Relaxed structures: Ta3N5

Biaxial strain was applied to Ta3N5 in the (001) plane. Positive strain is tensile. The atoms and the rest of the lattice relaxed, so that the only stress is the imposed one.

Ta3N5 (Imm2), relaxed in r2SCAN (VASP):
{"group": "Imm2", "cell": {"a": 3.429, "b": 10.633, "c": 5.061}, "sites": [["N", "2b", 0, 0.5, 0.1481], ["N", "4d", 0, 0.1341, 0.1388], ["N", "4d", 0, 0.1809, 0.6362], ["Ta", "2a", 0, 0, 0.4388], ["Ta", "4d", 0, 0.3085, 0.3493]]}

Ta3N5 (Imm2), relaxed in PBEsol (SIESTA):
{"group": "Imm2", "cell": {"a": 3.402, "b": 10.605, "c": 5.043}, "sites": [["N", "2b", 0, 0.5, 0.1534], ["N", "4d", 0, 0.134, 0.1372], ["N", "4d", 0, 0.1801, 0.6344], ["Ta", "2a", 0, 0, 0.4389], ["Ta", "4d", 0, 0.3092, 0.3499]]}

Ta3N5 (Imm2), -3% biaxial strain in the (001) plane, relaxed in r2SCAN (VASP):
{"group": "Imm2", "cell": {"a": 3.325, "b": 10.315, "c": 5.134}, "sites": [["N", "2b", 0, 0.5, 0.156], ["N", "4d", 0, 0.1325, 0.1367], ["N", "4d", 0, 0.1805, 0.6325], ["Ta", "2a", 0, 0, 0.4383], ["Ta", "4d", 0, 0.3106, 0.3513]]}

Ta3N5 (Imm2), -3% biaxial strain in the (001) plane, relaxed in LDA (VASP):
{"group": "Imm2", "cell": {"a": 3.282, "b": 10.231, "c": 5.101}, "sites": [["N", "2b", 0, 0.5, 0.1612], ["N", "4d", 0, 0.1325, 0.1352], ["N", "4d", 0, 0.1798, 0.6308], ["Ta", "2a", 0, 0, 0.4386], ["Ta", "4d", 0, 0.311, 0.3518]]}

Ta3N5 (Imm2), -3% biaxial strain in the (001) plane, relaxed in PBEsol (SIESTA):
{"group": "Imm2", "cell": {"a": 3.3, "b": 10.287, "c": 5.123}, "sites": [["N", "2b", 0, 0.5, 0.1602], ["N", "4d", 0, 0.1324, 0.1354], ["N", "4d", 0, 0.1799, 0.6311], ["Ta", "2a", 0, 0, 0.4381], ["Ta", "4d", 0, 0.3109, 0.352]]}

Ta3N5 (Imm2), -1.5% biaxial strain in the (001) plane, relaxed in r2SCAN (VASP):
{"group": "Imm2", "cell": {"a": 3.377, "b": 10.474, "c": 5.096}, "sites": [["N", "2a", 0, 0, 0.1525], ["N", "4d", 0, 0.3194, 0.6341], ["N", "4d", 0, 0.3667, 0.1376], ["Ta", "2b", 0, 0.5, 0.4388], ["Ta", "4d", 0, 0.1904, 0.3503]]}

Ta3N5 (Imm2), -1.5% biaxial strain in the (001) plane, relaxed in LDA (VASP):
{"group": "Imm2", "cell": {"a": 3.332, "b": 10.389, "c": 5.058}, "sites": [["N", "2b", 0, 0.5, 0.1583], ["N", "4d", 0, 0.1334, 0.1359], ["N", "4d", 0, 0.1797, 0.6321], ["Ta", "2a", 0, 0, 0.4394], ["Ta", "4d", 0, 0.3102, 0.3507]]}

Ta3N5 (Imm2), -1.5% biaxial strain in the (001) plane, relaxed in PBEsol (SIESTA):
{"group": "Imm2", "cell": {"a": 3.351, "b": 10.446, "c": 5.081}, "sites": [["N", "2a", 0, 0, 0.1572], ["N", "4d", 0, 0.3201, 0.6326], ["N", "4d", 0, 0.3668, 0.1361], ["Ta", "2b", 0, 0.5, 0.4386], ["Ta", "4d", 0, 0.1898, 0.351]]}

Ta3N5 (Imm2), +1.5% biaxial strain in the (001) plane, relaxed in r2SCAN (VASP):
{"group": "Imm2", "cell": {"a": 3.48, "b": 10.793, "c": 5.029}, "sites": [["N", "2b", 0, 0.5, 0.8573], ["N", "4d", 0, 0.1347, 0.8597], ["N", "4d", 0, 0.1816, 0.3613], ["Ta", "2a", 0, 0, 0.5619], ["Ta", "4d", 0, 0.3071, 0.6517]]}

Ta3N5 (Imm2), +1.5% biaxial strain in the (001) plane, relaxed in LDA (VASP):
{"group": "Imm2", "cell": {"a": 3.434, "b": 10.705, "c": 4.98}, "sites": [["N", "2b", 0, 0.5, 0.8497], ["N", "4d", 0, 0.135, 0.8617], ["N", "4d", 0, 0.1802, 0.3641], ["Ta", "2a", 0, 0, 0.5601], ["Ta", "4d", 0, 0.3082, 0.6516]]}

Ta3N5 (Imm2), +1.5% biaxial strain in the (001) plane, relaxed in PBEsol (SIESTA):
{"group": "Imm2", "cell": {"a": 3.453, "b": 10.764, "c": 5.007}, "sites": [["N", "2b", 0, 0.5, 0.1483], ["N", "4d", 0, 0.1347, 0.1386], ["N", "4d", 0, 0.1806, 0.6368], ["Ta", "2a", 0, 0, 0.4384], ["Ta", "4d", 0, 0.308, 0.3489]]}

Ta3N5 (Imm2), +3% biaxial strain in the (001) plane, relaxed in r2SCAN (VASP):
{"group": "Imm2", "cell": {"a": 3.531, "b": 10.953, "c": 5.0}, "sites": [["N", "2a", 0, 0, 0.1353], ["N", "4d", 0, 0.3172, 0.6422], ["N", "4d", 0, 0.3649, 0.1424], ["Ta", "2b", 0, 0.5, 0.4356], ["Ta", "4d", 0, 0.1944, 0.3476]]}

Ta3N5 (Imm2), +3% biaxial strain in the (001) plane, relaxed in LDA (VASP):
{"group": "Imm2", "cell": {"a": 3.485, "b": 10.863, "c": 4.946}, "sites": [["N", "2b", 0, 0.5, 0.8557], ["N", "4d", 0, 0.1356, 0.8599], ["N", "4d", 0, 0.1809, 0.3613], ["Ta", "2a", 0, 0, 0.5611], ["Ta", "4d", 0, 0.307, 0.6527]]}

Ta3N5 (Imm2), +3% biaxial strain in the (001) plane, relaxed in PBEsol (SIESTA):
{"group": "Imm2", "cell": {"a": 3.504, "b": 10.923, "c": 4.973}, "sites": [["N", "2b", 0, 0.5, 0.8579], ["N", "4d", 0, 0.1352, 0.8596], ["N", "4d", 0, 0.1815, 0.3601], ["Ta", "2a", 0, 0, 0.5631], ["Ta", "4d", 0, 0.3068, 0.6521]]}

Ta3N5 (Imm2), +3% biaxial strain in the (001) plane, other dimensions held, relaxed in r2SCAN (VASP):
{"group": "Imm2", "cell": {"a": 3.531, "b": 10.953, "c": 5.061}, "sites": [["N", "2b", 0, 0.5, 0.8669], ["N", "4d", 0, 0.1357, 0.8563], ["N", "4d", 0, 0.1823, 0.3579], ["Ta", "2a", 0, 0, 0.5638], ["Ta", "4d", 0, 0.3043, 0.6528]]}

Ta3N5 (Imm2), +3% biaxial strain in the (001) plane, other dimensions held, relaxed in LDA (VASP):
{"group": "Imm2", "cell": {"a": 3.485, "b": 10.863, "c": 5.018}, "sites": [["N", "2b", 0, 0.5, 0.8584], ["N", "4d", 0, 0.1362, 0.8585], ["N", "4d", 0, 0.1805, 0.3612], ["Ta", "2a", 0, 0, 0.5608], ["Ta", "4d", 0, 0.3056, 0.6529]]}

Ta3N5 (Imm2), +3% biaxial strain in the (001) plane, other dimensions held, relaxed in PBEsol (SIESTA):
{"group": "Imm2", "cell": {"a": 3.504, "b": 10.923, "c": 5.043}, "sites": [["N", "2a", 0, 0, 0.8605], ["N", "4d", 0, 0.3189, 0.3601], ["N", "4d", 0, 0.3642, 0.8583], ["Ta", "2b", 0, 0.5, 0.5628], ["Ta", "4d", 0, 0.1946, 0.6523]]}
